Relaxed structures: VSnSe4

In a sheet of VSnSe4, every Se atom was replaced by S or Te. Each began in the structure of VSnSe4, and the atoms and the in-plane lattice relaxed within its symmetry.

A sheet of VSnTe4, relaxed in PBEsol (GPAW):
6
Lattice="0 3.5754 0 -7.2115 0 0 0 0 16.3959" pbc="T T F"
Te -1.607 1.788 6.462
Te -4.754 0 6.558
Sn 0 0 8.198
V -3.606 1.788 8.198
Te -2.458 0 9.838
Te -5.604 1.788 9.934

A sheet of VSnS4, held on the lattice of VSnSe4, spin-polarized, relaxed in PBEsol (GPAW):
6
Lattice="0 3.4789 0 -6.5656 0 0 0 0 16.0879" pbc="T T F"
S -4.262 0 6.712
S -1.314 1.739 6.675
Sn 0 0 8.044
V -3.283 1.739 8.044
S -2.304 0 9.375
S -5.252 1.739 9.413
